Monoclinic FeAg2CuO4 from first principles

The starting structure is a calculated one, made by putting other elements into a structure from the Materials Project or the Crystallography Open Database and relaxing it with the learned potential PET-OMat.

The geometry is from PBEsol (VASP, 520 eV cutoff) under symmetry constraints. Single-point runs followed with r2SCAN (VASP). Values from the machine-learned potential PET-OMat-S follow a separate relaxation.

Computing times, on virtual CPUs of a shared AMD EPYC server
Method | k-points | One run
PBEsol (VASP) | 8×14×7 | 3.7 min on 16 CPUs
r2SCAN (VASP) | 8×14×7 | 15 min on 16 CPUs
r2SCAN-L (VASP) | 8×14×7 | 8 min on 16 CPUs
HSE06 (VASP) | 5×8×4 | 2.6 h on 16 CPUs
PET-OMat-S | n/a | under 1 s on 1 CPU
One run is the wall time to compute the 8-atom cell from scratch, at fixed geometry with those k-points, plus any analysis of its bands, orbitals and charges, which differs between methods.

PBEsol often misses the gap of magnetic compounds like this one. The density of states is a broadened average over interpolated bands, and can be 20% or more from the value at the Fermi level itself. The spins were started parallel, and another order may lie lower. The k-mesh alone can make changes of about 3% in the density of states, so its trend here is hardly resolved.

data_FeAg2CuO4
_symmetry_space_group_name_H-M 'P2/m'
_symmetry_Int_Tables_number 10
_cell_length_a 5.317
_cell_length_b 2.841
_cell_length_c 6.374
_cell_angle_alpha 90
_cell_angle_beta 107.74
_cell_angle_gamma 90
loop_
_atom_site_label
_atom_site_fract_x
_atom_site_fract_y
_atom_site_fract_z
O1 0.1308 0 0.3529
O2 0.5535 0.5 0.3277
Fe1 0.5 0 0.5
Cu1 0 0.5 0.5
Ag1 0 0 0
Ag2 0.5 0.5 0

At 0 K, PET-OMat-S finds no imaginary vibration in a supercell of 32 atoms.

Property | Method and value
Formation energy (eV/atom) | PBEsol gives −0.716
Spin moment per atom (μB) | PBEsol gives 0.14, r2SCAN gives 0.36
Volume per atom (Å³) | PBEsol gives 11.46, PET-OMat-S gives 12.48
Bulk modulus (GPa) | PET-OMat-S gives 122
Density of states at E_F (states/eV per atom) | PBEsol gives 0.49, r2SCAN gives 0.19

It has no band gap in PBEsol. PBEsol+DMFT in the program w2dynamics has no result, as its moments came out too far above those with which the cell was relaxed.